Relaxed structures: MoTiSiGe3

Biaxial strain was applied to MoTiSiGe3 in the (010) plane. Positive strain is tensile. Indices refer to the conventional cell of the ordered crystal (C2). The atoms and the rest of the lattice relaxed, so that the only stress is the imposed one.

MoTiSiGe3 (C2), relaxed in BEEF-vdW (VASP):
{"group": "C2", "cell": {"a": 4.89, "b": 8.592, "c": 5.01, "beta": 119.18}, "sites": [["Ge", "2a", 0, 0.8425, 0], ["Ge", "2b", 0, 0.5888, 0.5], ["Ge", "2b", 0, 0.9148, 0.5], ["Mo", "2b", 0, 0.2466, 0.5], ["Si", "2a", 0, 0.1562, 0], ["Ti", "2a", 0, 0.5011, 0]]}

MoTiSiGe3 (C2), relaxed in AM05 (VASP):
{"group": "C2", "cell": {"a": 4.824, "b": 8.431, "c": 4.967, "beta": 119.02}, "sites": [["Ge", "2a", 0, 0.841, 0], ["Ge", "2b", 0, 0.5877, 0.5], ["Ge", "2b", 0, 0.9155, 0.5], ["Mo", "2b", 0, 0.2471, 0.5], ["Si", "2a", 0, 0.1577, 0], ["Ti", "2a", 0, 0.5009, 0]]}

MoTiSiGe3 (C2), relaxed in r2SCAN+SOC (our DFT code):
{"group": "C2", "cell": {"a": 4.841, "b": 8.608, "c": 4.96, "beta": 119.19}, "sites": [["Ge", "2a", 0, 0.8445, 0], ["Ge", "2b", 0, 0.5914, 0.5], ["Ge", "2b", 0, 0.9128, 0.5], ["Mo", "2b", 0, 0.2465, 0.5], ["Si", "2a", 0, 0.1532, 0], ["Ti", "2a", 0, 0.5015, 0]]}

MoTiSiGe3 (C2), relaxed in optB88-vdW (CP2K):
{"group": "C2", "cell": {"a": 4.943, "b": 8.817, "c": 5.015, "beta": 119.44}, "sites": [["Ge", "2a", 0, 0.8426, 0], ["Ge", "2b", 0, 0.5899, 0.5], ["Ge", "2b", 0, 0.9146, 0.5], ["Mo", "2b", 0, 0.2456, 0.5], ["Si", "2a", 0, 0.1557, 0], ["Ti", "2a", 0, 0.5016, 0]]}

MoTiSiGe3 (C2), -0.75% biaxial strain in the (010) plane, relaxed in r2SCAN (our DFT code):
{"group": "C2", "cell": {"a": 4.806, "b": 8.684, "c": 4.92, "beta": 119.23}, "sites": [["Ge", "2a", 0, 0.8452, 0], ["Ge", "2b", 0, 0.5933, 0.5], ["Ge", "2b", 0, 0.9116, 0.5], ["Mo", "2b", 0, 0.2462, 0.5], ["Si", "2a", 0, 0.152, 0], ["Ti", "2a", 0, 0.5017, 0]]}

MoTiSiGe3 (C2), -0.75% biaxial strain in the (010) plane, relaxed in PBEsol (our DFT code):
{"group": "C2", "cell": {"a": 4.792, "b": 8.516, "c": 4.923, "beta": 119.1}, "sites": [["Ge", "2a", 0, 0.8423, 0], ["Ge", "2b", 0, 0.5893, 0.5], ["Ge", "2b", 0, 0.9142, 0.5], ["Mo", "2b", 0, 0.2468, 0.5], ["Si", "2a", 0, 0.1561, 0], ["Ti", "2a", 0, 0.5012, 0]]}

MoTiSiGe3 (C2), -0.75% biaxial strain in the (010) plane, relaxed in BEEF-vdW (VASP):
{"group": "C2", "cell": {"a": 4.854, "b": 8.646, "c": 4.973, "beta": 119.19}, "sites": [["Ge", "2a", 0, 0.8429, 0], ["Ge", "2b", 0, 0.5901, 0.5], ["Ge", "2b", 0, 0.914, 0.5], ["Mo", "2b", 0, 0.2464, 0.5], ["Si", "2a", 0, 0.1552, 0], ["Ti", "2a", 0, 0.5014, 0]]}

MoTiSiGe3 (C2), -0.75% biaxial strain in the (010) plane, relaxed in r2SCAN+SOC (our DFT code):
{"group": "C2", "cell": {"a": 4.804, "b": 8.672, "c": 4.924, "beta": 119.19}, "sites": [["Ge", "2a", 0, 0.8451, 0], ["Ge", "2b", 0, 0.5931, 0.5], ["Ge", "2b", 0, 0.9117, 0.5], ["Mo", "2b", 0, 0.2463, 0.5], ["Si", "2a", 0, 0.1521, 0], ["Ti", "2a", 0, 0.5017, 0]]}

MoTiSiGe3 (C2), -0.75% biaxial strain in the (010) plane, relaxed in HSE06 (our DFT code):
{"group": "C2", "cell": {"a": 4.779, "b": 8.697, "c": 4.891, "beta": 119.19}, "sites": [["Ge", "2a", 0, 0.8452, 0], ["Ge", "2b", 0, 0.594, 0.5], ["Ge", "2b", 0, 0.9113, 0.5], ["Mo", "2b", 0, 0.2463, 0.5], ["Si", "2a", 0, 0.1514, 0], ["Ti", "2a", 0, 0.5017, 0]]}

MoTiSiGe3 (C2), -0.75% biaxial strain in the (010) plane, relaxed in optB88-vdW (CP2K):
{"group": "C2", "cell": {"a": 4.905, "b": 8.888, "c": 4.977, "beta": 119.45}, "sites": [["Ge", "2a", 0, 0.8434, 0], ["Ge", "2b", 0, 0.5918, 0.5], ["Ge", "2b", 0, 0.9133, 0.5], ["Mo", "2b", 0, 0.2454, 0.5], ["Si", "2a", 0, 0.1543, 0], ["Ti", "2a", 0, 0.5017, 0]]}

MoTiSiGe3 (C2), -1.5% biaxial strain in the (010) plane, relaxed in r2SCAN (our DFT code):
{"group": "C2", "cell": {"a": 4.77, "b": 8.751, "c": 4.883, "beta": 119.23}, "sites": [["Ge", "2a", 0, 0.8458, 0], ["Ge", "2b", 0, 0.595, 0.5], ["Ge", "2b", 0, 0.9105, 0.5], ["Mo", "2b", 0, 0.2462, 0.5], ["Si", "2a", 0, 0.1508, 0], ["Ti", "2a", 0, 0.5017, 0]]}

MoTiSiGe3 (C2), -1.5% biaxial strain in the (010) plane, relaxed in PBEsol (our DFT code):
{"group": "C2", "cell": {"a": 4.756, "b": 8.574, "c": 4.885, "beta": 119.1}, "sites": [["Ge", "2a", 0, 0.8428, 0], ["Ge", "2b", 0, 0.5907, 0.5], ["Ge", "2b", 0, 0.9134, 0.5], ["Mo", "2b", 0, 0.2465, 0.5], ["Si", "2a", 0, 0.1551, 0], ["Ti", "2a", 0, 0.5015, 0]]}

MoTiSiGe3 (C2), -1.5% biaxial strain in the (010) plane, relaxed in BEEF-vdW (VASP):
{"group": "C2", "cell": {"a": 4.817, "b": 8.706, "c": 4.935, "beta": 119.19}, "sites": [["Ge", "2a", 0, 0.8433, 0], ["Ge", "2b", 0, 0.5916, 0.5], ["Ge", "2b", 0, 0.9132, 0.5], ["Mo", "2b", 0, 0.2461, 0.5], ["Si", "2a", 0, 0.1542, 0], ["Ti", "2a", 0, 0.5016, 0]]}

MoTiSiGe3 (C2), -1.5% biaxial strain in the (010) plane, relaxed in r2SCAN+SOC (our DFT code):
{"group": "C2", "cell": {"a": 4.768, "b": 8.744, "c": 4.886, "beta": 119.19}, "sites": [["Ge", "2a", 0, 0.8458, 0], ["Ge", "2b", 0, 0.5949, 0.5], ["Ge", "2b", 0, 0.9105, 0.5], ["Mo", "2b", 0, 0.2461, 0.5], ["Si", "2a", 0, 0.1509, 0], ["Ti", "2a", 0, 0.5018, 0]]}

MoTiSiGe3 (C2), -1.5% biaxial strain in the (010) plane, relaxed in HSE06 (our DFT code):
{"group": "C2", "cell": {"a": 4.742, "b": 8.757, "c": 4.854, "beta": 119.19}, "sites": [["Ge", "2a", 0, 0.8457, 0], ["Ge", "2b", 0, 0.5955, 0.5], ["Ge", "2b", 0, 0.9104, 0.5], ["Mo", "2b", 0, 0.2463, 0.5], ["Si", "2a", 0, 0.1505, 0], ["Ti", "2a", 0, 0.5016, 0]]}

MoTiSiGe3 (C2), -1.5% biaxial strain in the (010) plane, relaxed in optB88-vdW (CP2K):
{"group": "C2", "cell": {"a": 4.868, "b": 8.959, "c": 4.939, "beta": 119.45}, "sites": [["Ge", "2a", 0, 0.8441, 0], ["Ge", "2b", 0, 0.5937, 0.5], ["Ge", "2b", 0, 0.912, 0.5], ["Mo", "2b", 0, 0.2453, 0.5], ["Si", "2a", 0, 0.153, 0], ["Ti", "2a", 0, 0.5018, 0]]}

MoTiSiGe3 (C2), -2.25% biaxial strain in the (010) plane, relaxed in r2SCAN (our DFT code):
{"group": "C2", "cell": {"a": 4.734, "b": 8.817, "c": 4.846, "beta": 119.23}, "sites": [["Ge", "2a", 0, 0.8464, 0], ["Ge", "2b", 0, 0.5966, 0.5], ["Ge", "2b", 0, 0.9094, 0.5], ["Mo", "2b", 0, 0.2461, 0.5], ["Si", "2a", 0, 0.1499, 0], ["Ti", "2a", 0, 0.5016, 0]]}

MoTiSiGe3 (C2), -2.25% biaxial strain in the (010) plane, relaxed in PBEsol (our DFT code):
{"group": "C2", "cell": {"a": 4.719, "b": 8.635, "c": 4.848, "beta": 119.1}, "sites": [["Ge", "2a", 0, 0.8433, 0], ["Ge", "2b", 0, 0.5921, 0.5], ["Ge", "2b", 0, 0.9125, 0.5], ["Mo", "2b", 0, 0.2464, 0.5], ["Si", "2a", 0, 0.1541, 0], ["Ti", "2a", 0, 0.5016, 0]]}

MoTiSiGe3 (C2), -2.25% biaxial strain in the (010) plane, relaxed in BEEF-vdW (VASP):
{"group": "C2", "cell": {"a": 4.781, "b": 8.767, "c": 4.898, "beta": 119.19}, "sites": [["Ge", "2a", 0, 0.8438, 0], ["Ge", "2b", 0, 0.5931, 0.5], ["Ge", "2b", 0, 0.9123, 0.5], ["Mo", "2b", 0, 0.246, 0.5], ["Si", "2a", 0, 0.1531, 0], ["Ti", "2a", 0, 0.5017, 0]]}

MoTiSiGe3 (C2), -2.25% biaxial strain in the (010) plane, relaxed in AM05 (VASP):
{"group": "C2", "cell": {"a": 4.714, "b": 8.59, "c": 4.854, "beta": 119.01}, "sites": [["Ge", "2a", 0, 0.8422, 0], ["Ge", "2b", 0, 0.5911, 0.5], ["Ge", "2b", 0, 0.9136, 0.5], ["Mo", "2b", 0, 0.2464, 0.5], ["Si", "2a", 0, 0.1553, 0], ["Ti", "2a", 0, 0.5014, 0]]}

MoTiSiGe3 (C2), -2.25% biaxial strain in the (010) plane, relaxed in r2SCAN+SOC (our DFT code):
{"group": "C2", "cell": {"a": 4.732, "b": 8.817, "c": 4.849, "beta": 119.19}, "sites": [["Ge", "2a", 0, 0.8465, 0], ["Ge", "2b", 0, 0.5967, 0.5], ["Ge", "2b", 0, 0.9093, 0.5], ["Mo", "2b", 0, 0.246, 0.5], ["Si", "2a", 0, 0.1497, 0], ["Ti", "2a", 0, 0.5018, 0]]}

MoTiSiGe3 (C2), -2.25% biaxial strain in the (010) plane, relaxed in HSE06 (our DFT code):
{"group": "C2", "cell": {"a": 4.706, "b": 8.817, "c": 4.817, "beta": 119.19}, "sites": [["Ge", "2a", 0, 0.8461, 0], ["Ge", "2b", 0, 0.597, 0.5], ["Ge", "2b", 0, 0.9094, 0.5], ["Mo", "2b", 0, 0.2462, 0.5], ["Si", "2a", 0, 0.1497, 0], ["Ti", "2a", 0, 0.5016, 0]]}

MoTiSiGe3 (C2), -2.25% biaxial strain in the (010) plane, relaxed in optB88-vdW (CP2K):
{"group": "C2", "cell": {"a": 4.831, "b": 9.03, "c": 4.902, "beta": 119.45}, "sites": [["Ge", "2a", 0, 0.8448, 0], ["Ge", "2b", 0, 0.5956, 0.5], ["Ge", "2b", 0, 0.9108, 0.5], ["Mo", "2b", 0, 0.2452, 0.5], ["Si", "2a", 0, 0.1517, 0], ["Ti", "2a", 0, 0.5018, 0]]}

MoTiSiGe3 (C2), -2.25% biaxial strain in the (010) plane, other dimensions held, relaxed in r2SCAN (our DFT code):
{"group": "C2", "cell": {"a": 4.734, "b": 8.614, "c": 4.846, "beta": 119.23}, "sites": [["Ge", "2a", 0, 0.845, 0], ["Ge", "2b", 0, 0.5931, 0.5], ["Ge", "2b", 0, 0.9116, 0.5], ["Mo", "2b", 0, 0.2464, 0.5], ["Si", "2a", 0, 0.1523, 0], ["Ti", "2a", 0, 0.5016, 0]]}

MoTiSiGe3 (C2), -2.25% biaxial strain in the (010) plane, other dimensions held, relaxed in PBEsol (our DFT code):
{"group": "C2", "cell": {"a": 4.719, "b": 8.465, "c": 4.848, "beta": 119.1}, "sites": [["Ge", "2a", 0, 0.8425, 0], ["Ge", "2b", 0, 0.5897, 0.5], ["Ge", "2b", 0, 0.9139, 0.5], ["Mo", "2b", 0, 0.2468, 0.5], ["Si", "2a", 0, 0.1558, 0], ["Ti", "2a", 0, 0.5013, 0]]}

MoTiSiGe3 (C2), -2.25% biaxial strain in the (010) plane, other dimensions held, relaxed in BEEF-vdW (VASP):
{"group": "C2", "cell": {"a": 4.781, "b": 8.593, "c": 4.898, "beta": 119.19}, "sites": [["Ge", "2a", 0, 0.8429, 0], ["Ge", "2b", 0, 0.5905, 0.5], ["Ge", "2b", 0, 0.9137, 0.5], ["Mo", "2b", 0, 0.2464, 0.5], ["Si", "2a", 0, 0.155, 0], ["Ti", "2a", 0, 0.5014, 0]]}

MoTiSiGe3 (C2), -2.25% biaxial strain in the (010) plane, other dimensions held, relaxed in r2SCAN+SOC (our DFT code):
{"group": "C2", "cell": {"a": 4.732, "b": 8.608, "c": 4.849, "beta": 119.19}, "sites": [["Ge", "2a", 0, 0.845, 0], ["Ge", "2b", 0, 0.593, 0.5], ["Ge", "2b", 0, 0.9116, 0.5], ["Mo", "2b", 0, 0.2464, 0.5], ["Si", "2a", 0, 0.1523, 0], ["Ti", "2a", 0, 0.5016, 0]]}

MoTiSiGe3 (C2), -2.25% biaxial strain in the (010) plane, other dimensions held, relaxed in HSE06 (our DFT code):
{"group": "C2", "cell": {"a": 4.706, "b": 8.638, "c": 4.817, "beta": 119.19}, "sites": [["Ge", "2a", 0, 0.8451, 0], ["Ge", "2b", 0, 0.594, 0.5], ["Ge", "2b", 0, 0.9112, 0.5], ["Mo", "2b", 0, 0.2465, 0.5], ["Si", "2a", 0, 0.1516, 0], ["Ti", "2a", 0, 0.5016, 0]]}

MoTiSiGe3 (C2), -2.25% biaxial strain in the (010) plane, other dimensions held, relaxed in optB88-vdW (CP2K):
{"group": "C2", "cell": {"a": 4.831, "b": 8.823, "c": 4.902, "beta": 119.45}, "sites": [["Ge", "2a", 0, 0.8438, 0], ["Ge", "2b", 0, 0.5923, 0.5], ["Ge", "2b", 0, 0.9126, 0.5], ["Mo", "2b", 0, 0.2457, 0.5], ["Si", "2a", 0, 0.1539, 0], ["Ti", "2a", 0, 0.5016, 0]]}
